Relaxed structures: Cd7STe6

In Cd7STe6, one Cd atom in 21 (site 5 of 7) was replaced by Al or Ga. All runs used one cell of 42 atoms, in which the atoms and the lattice relaxed.

Cd7STe6 (R3m), relaxed in r2SCAN:
{"group": "R3m", "cell": {"a": 4.57, "c": 78.366}, "sites": [["Cd", "3a", 0, 0, 0.0012], ["Cd", "3a", 0, 0, 0.1391], ["Cd", "3a", 0, 0, 0.2857], ["Cd", "3a", 0, 0, 0.4323], ["Cd", "3a", 0, 0, 0.5701], ["Cd", "3a", 0, 0, 0.7167], ["Cd", "3a", 0, 0, 0.8546], ["S", "3a", 0, 0, 0.1066], ["Te", "3a", 0, 0, 0.2495], ["Te", "3a", 0, 0, 0.396], ["Te", "3a", 0, 0, 0.534], ["Te", "3a", 0, 0, 0.6806], ["Te", "3a", 0, 0, 0.8185], ["Te", "3a", 0, 0, 0.9651]]}

Cd7STe6 (R3m), relaxed in r2SCAN+D3(BJ)-ATM:
{"group": "R3m", "cell": {"a": 4.548, "c": 78.008}, "sites": [["Cd", "3a", 0, 0, 0.0012], ["Cd", "3a", 0, 0, 0.139], ["Cd", "3a", 0, 0, 0.2857], ["Cd", "3a", 0, 0, 0.4323], ["Cd", "3a", 0, 0, 0.5701], ["Cd", "3a", 0, 0, 0.7167], ["Cd", "3a", 0, 0, 0.8546], ["S", "3a", 0, 0, 0.1065], ["Te", "3a", 0, 0, 0.2495], ["Te", "3a", 0, 0, 0.3961], ["Te", "3a", 0, 0, 0.534], ["Te", "3a", 0, 0, 0.6806], ["Te", "3a", 0, 0, 0.8185], ["Te", "3a", 0, 0, 0.9651]]}

Al substituting for Cd (site 5 of 7) in Cd7STe6 (R3m), 1 in 21, spin-polarized, relaxed in r2SCAN:
42
Lattice="6.8747 3.9686 -0.0001 6.8752 -3.9694 -0.0002 2.2922 -1.3234 -25.9965" pbc="T T T"
Cd 2.293 -1.321 -25.894
Cd 6.878 -1.325 -25.877
Cd 11.457 -1.325 -25.894
Te 4.582 0 -24.904
Te 9.172 0.003 -24.904
Te 13.75 -0.007 -24.904
Cd 4.565 0.01 -22.064
Cd 9.188 0.01 -22.065
Cd 13.751 -0.025 -22.065
Te 4.605 -2.635 -21.074
Te 9.148 -2.636 -21.075
Te 6.876 1.298 -21.074
Cd 9.222 -2.678 -18.228
Cd 11.402 1.29 -18.228
Cd 6.875 1.387 -18.227
S 2.292 -1.323 -17.683
S 11.459 -1.324 -17.683
S 6.875 -1.324 -17.466
Cd 2.292 -1.323 -15.175
Al 6.875 -1.323 -15.227
Cd 11.458 -1.324 -15.175
Te 6.875 -3.811 -14.233
Te 4.721 -0.08 -14.233
Te 9.03 -0.08 -14.233
Cd 6.874 -3.914 -11.349
Cd 4.63 -0.027 -11.348
Cd 9.119 -0.027 -11.349
Te 9.201 -2.666 -10.391
Te 11.423 1.302 -10.391
Te 6.875 1.364 -10.391
Cd 9.174 -2.651 -7.53
Cd 6.875 1.332 -7.53
Cd 11.45 1.317 -7.53
Te 2.292 -1.323 -6.552
Te 6.874 -1.323 -6.581
Te 11.458 -1.324 -6.552
Cd 2.294 -1.322 -3.703
Cd 6.872 -1.322 -3.729
Cd 11.458 -1.327 -3.703
Te 6.875 -3.965 -2.739
Te 4.588 -0.003 -2.727
Te 9.163 -0.003 -2.739

Al substituting for Cd (site 5 of 7) in Cd7STe6 (R3m), 1 in 21, spin-polarized, relaxed in PBEsol:
42
Lattice="6.8047 3.9278 -0.0001 6.8055 -3.9292 -0.0002 2.2692 -1.3101 -25.7259" pbc="T T T"
Cd 2.27 -1.308 -25.626
Cd 6.809 -1.312 -25.609
Cd 11.341 -1.313 -25.627
Te 4.536 0 -24.643
Te 9.08 0.002 -24.643
Te 13.611 -0.008 -24.643
Cd 4.519 0.01 -21.838
Cd 9.094 0.01 -21.838
Cd 13.611 -0.025 -21.838
Te 4.559 -2.609 -20.855
Te 9.056 -2.609 -20.856
Te 6.807 1.285 -20.855
Cd 9.121 -2.647 -18.04
Cd 11.292 1.281 -18.039
Cd 6.804 1.366 -18.039
S 2.268 -1.309 -17.506
S 11.341 -1.31 -17.506
S 6.805 -1.31 -17.314
Al 6.804 -1.31 -15.063
Cd 2.268 -1.309 -15.014
Cd 11.341 -1.31 -15.014
Te 6.805 -3.789 -14.079
Te 4.657 -0.07 -14.079
Te 8.952 -0.07 -14.079
Cd 6.805 -3.875 -11.229
Cd 4.583 -0.027 -11.229
Cd 9.026 -0.028 -11.229
Te 9.109 -2.64 -10.28
Te 6.805 1.35 -10.28
Te 11.306 1.288 -10.28
Cd 9.081 -2.624 -7.452
Cd 6.806 1.318 -7.452
Cd 11.335 1.303 -7.452
Te 2.27 -1.31 -6.482
Te 6.805 -1.31 -6.51
Te 11.343 -1.312 -6.482
Cd 2.272 -1.308 -3.665
Cd 6.803 -1.309 -3.691
Cd 11.342 -1.314 -3.666
Te 6.806 -3.925 -2.709
Te 4.542 -0.003 -2.696
Te 9.07 -0.004 -2.709

Al substituting for Cd (site 5 of 7) in Cd7STe6 (R3m), 1 in 21, spin-polarized, relaxed in r2SCAN+D3(BJ)-ATM:
42
Lattice="6.8416 3.9488 -0.0003 6.8427 -3.9506 -0.0005 2.2825 -1.3178 -25.8619" pbc="T T T"
Cd 2.283 -1.315 -25.759
Cd 11.404 -1.321 -25.759
Cd 6.847 -1.32 -25.74
Te 4.562 -0.001 -24.772
Te 9.13 0.002 -24.773
Te 13.685 -0.009 -24.773
Cd 4.543 0.01 -21.946
Cd 9.147 0.01 -21.946
Cd 13.687 -0.028 -21.947
Te 4.586 -2.623 -20.96
Te 9.105 -2.624 -20.961
Te 6.845 1.289 -20.96
Cd 9.173 -2.663 -18.125
Cd 11.353 1.286 -18.125
Cd 6.842 1.374 -18.124
S 2.282 -1.317 -17.597
S 11.404 -1.319 -17.597
S 6.843 -1.318 -17.385
Al 6.842 -1.317 -15.151
Cd 2.281 -1.316 -15.097
Cd 11.403 -1.318 -15.098
Te 6.842 -3.795 -14.16
Te 4.696 -0.079 -14.16
Te 8.988 -0.079 -14.16
Cd 6.842 -3.895 -11.297
Cd 4.609 -0.028 -11.296
Cd 9.075 -0.029 -11.297
Te 9.159 -2.655 -10.34
Te 11.367 1.294 -10.34
Te 6.842 1.357 -10.34
Cd 9.131 -2.639 -7.496
Cd 6.843 1.326 -7.496
Cd 11.395 1.309 -7.496
Te 6.842 -1.317 -6.55
Te 2.282 -1.317 -6.519
Te 11.404 -1.319 -6.519
Cd 2.284 -1.315 -3.685
Cd 6.84 -1.316 -3.713
Cd 11.404 -1.322 -3.685
Te 6.843 -3.946 -2.725
Te 4.567 -0.004 -2.711
Te 9.119 -0.004 -2.725

Ga substituting for Cd (site 5 of 7) in Cd7STe6 (R3m), 1 in 21, relaxed in r2SCAN (doubtful: the k-mesh, or the interpolation on it, may be too coarse):
42
Lattice="6.861 3.9623 0.0006 6.86 -3.9606 0.0011 2.2835 -1.3184 -26.0466" pbc="T T T"
Cd 2.284 -1.318 -25.947
Cd 6.858 -1.318 -25.936
Cd 11.431 -1.318 -25.946
Te 4.568 0.004 -24.948
Te 9.147 0.005 -24.948
Te 13.718 0.001 -24.947
Cd 4.557 0.01 -22.114
Cd 9.157 0.01 -22.114
Cd 13.718 -0.011 -22.113
Te 4.583 -2.631 -21.118
Te 9.13 -2.63 -21.117
Te 6.857 1.308 -21.118
Cd 9.171 -2.653 -18.278
Cd 11.401 1.307 -18.279
Cd 6.857 1.358 -18.279
S 2.283 -1.318 -17.714
S 11.43 -1.317 -17.713
S 6.856 -1.317 -17.576
Cd 2.285 -1.319 -15.184
Ga 6.859 -1.319 -15.22
Cd 11.432 -1.318 -15.183
Te 6.857 -3.88 -14.235
Te 4.64 -0.038 -14.235
Te 9.076 -0.037 -14.235
Cd 6.86 -3.943 -11.381
Cd 4.59 -0.009 -11.381
Cd 9.132 -0.008 -11.381
Te 9.157 -2.646 -10.397
Te 6.86 1.334 -10.397
Te 11.424 1.316 -10.397
Cd 9.149 -2.641 -7.553
Cd 6.862 1.322 -7.553
Cd 11.434 1.32 -7.552
Te 2.287 -1.32 -6.563
Te 6.861 -1.32 -6.567
Te 11.434 -1.32 -6.562
Cd 2.288 -1.319 -3.724
Cd 6.859 -1.319 -3.728
Cd 11.434 -1.321 -3.722
Te 6.86 -3.96 -2.734
Te 4.574 0.001 -2.728
Te 9.147 0.001 -2.734

Ga substituting for Cd (site 5 of 7) in Cd7STe6 (R3m), 1 in 21, relaxed in PBEsol (doubtful: the k-mesh, or the interpolation on it, may be too coarse):
42
Lattice="6.7913 3.9232 0.001 6.7895 -3.9199 0.0021 2.2573 -1.3033 -25.7891" pbc="T T T"
Cd 2.259 -1.304 -25.692
Cd 6.786 -1.303 -25.68
Cd 11.312 -1.302 -25.69
Te 4.519 0.006 -24.7
Te 9.051 0.007 -24.7
Te 13.575 0.003 -24.699
Cd 4.509 0.012 -21.9
Cd 9.062 0.013 -21.899
Cd 13.576 -0.009 -21.898
Te 4.534 -2.602 -20.911
Te 9.034 -2.601 -20.91
Te 6.785 1.296 -20.911
Cd 9.072 -2.623 -18.1
Cd 6.785 1.34 -18.102
Cd 11.288 1.299 -18.101
S 2.257 -1.303 -17.549
S 11.311 -1.301 -17.547
S 6.782 -1.301 -17.415
Ga 6.786 -1.303 -15.06
Cd 2.26 -1.304 -15.04
Cd 11.313 -1.303 -15.038
Te 6.784 -3.845 -14.089
Te 4.585 -0.032 -14.09
Te 8.986 -0.031 -14.089
Cd 6.788 -3.901 -11.262
Cd 4.543 -0.008 -11.262
Cd 9.037 -0.007 -11.262
Te 9.063 -2.618 -10.29
Te 6.789 1.323 -10.291
Te 11.305 1.304 -10.29
Cd 9.055 -2.613 -7.473
Cd 6.791 1.31 -7.474
Cd 11.317 1.309 -7.473
Te 2.263 -1.306 -6.494
Te 6.79 -1.306 -6.498
Te 11.316 -1.304 -6.492
Cd 2.265 -1.305 -3.685
Cd 6.789 -1.305 -3.689
Cd 11.317 -1.307 -3.683
Te 6.788 -3.919 -2.704
Te 4.526 0.001 -2.698
Te 9.053 0.003 -2.704

Ga substituting for Cd (site 5 of 7) in Cd7STe6 (R3m), 1 in 21, relaxed in r2SCAN+D3(BJ)-ATM (doubtful: the k-mesh, or the interpolation on it, may be too coarse):
42
Lattice="6.8284 3.9432 0.0004 6.8277 -3.942 0.0009 2.2734 -1.3125 -25.9224" pbc="T T T"
Cd 2.274 -1.313 -25.823
Cd 6.826 -1.313 -25.811
Cd 11.378 -1.312 -25.822
Te 4.547 0.003 -24.826
Te 9.105 0.004 -24.826
Te 13.654 -0.001 -24.826
Cd 4.536 0.01 -22.006
Cd 9.116 0.01 -22.006
Cd 13.654 -0.014 -22.005
Te 4.564 -2.618 -21.013
Te 9.087 -2.618 -21.012
Te 6.825 1.3 -21.013
Cd 9.125 -2.64 -18.184
Cd 6.825 1.346 -18.185
Cd 11.351 1.302 -18.185
S 2.273 -1.312 -17.636
S 11.377 -1.312 -17.635
S 6.824 -1.312 -17.498
Cd 2.274 -1.313 -15.114
Ga 6.826 -1.312 -15.149
Cd 11.378 -1.312 -15.113
Te 6.825 -3.861 -14.17
Te 4.619 -0.038 -14.17
Te 9.032 -0.038 -14.17
Cd 6.828 -3.924 -11.331
Cd 4.568 -0.009 -11.33
Cd 9.088 -0.008 -11.331
Te 9.114 -2.634 -10.349
Te 6.828 1.328 -10.349
Te 11.369 1.309 -10.349
Cd 9.106 -2.629 -7.519
Cd 6.829 1.316 -7.519
Cd 11.38 1.314 -7.519
Te 2.277 -1.314 -6.532
Te 6.828 -1.314 -6.536
Te 11.38 -1.314 -6.531
Cd 2.278 -1.313 -3.707
Cd 6.826 -1.313 -3.711
Cd 11.38 -1.315 -3.706
Te 6.827 -3.941 -2.721
Te 4.552 0 -2.713
Te 9.103 0.001 -2.721

Ga substituting for Cd (site 5 of 7) in Cd7STe6 (R3m), 1 in 21, relaxed in HSE06:
42
Lattice="6.8735 3.9684 0 6.8735 -3.9684 0 2.2911 -1.3228 -26.1086" pbc="T T T"
Cd 2.291 -1.321 -26.013
Cd 6.875 -1.324 -26.002
Cd 11.455 -1.324 -26.013
Te 4.581 0.001 -25.027
Te 9.168 0.003 -25.027
Te 13.746 -0.004 -25.027
Cd 4.568 0.008 -22.178
Cd 9.179 0.009 -22.178
Cd 13.747 -0.017 -22.178
Te 4.598 -2.637 -21.185
Te 9.149 -2.637 -21.186
Te 6.873 1.305 -21.185
Cd 9.214 -2.674 -18.331
Cd 11.407 1.295 -18.33
Cd 6.873 1.379 -18.33
S 2.291 -1.322 -17.751
S 11.455 -1.323 -17.751
S 6.873 -1.322 -17.536
Ga 6.873 -1.323 -15.254
Cd 2.291 -1.322 -15.25
Cd 11.455 -1.323 -15.25
Te 6.873 -3.833 -14.26
Te 4.699 -0.067 -14.26
Te 9.047 -0.067 -14.26
Cd 6.873 -3.927 -11.385
Cd 4.618 -0.021 -11.385
Cd 9.129 -0.021 -11.385
Te 9.191 -2.661 -10.415
Te 11.43 1.307 -10.415
Te 6.874 1.353 -10.415
Cd 9.17 -2.649 -7.557
Cd 6.874 1.329 -7.557
Cd 11.451 1.319 -7.557
Te 2.292 -1.323 -6.576
Te 6.873 -1.323 -6.595
Te 11.456 -1.323 -6.576
Cd 2.293 -1.322 -3.724
Cd 6.872 -1.322 -3.74
Cd 11.456 -1.325 -3.724
Te 6.874 -3.966 -2.754
Te 9.163 -0.002 -2.754
Te 4.585 -0.002 -2.746
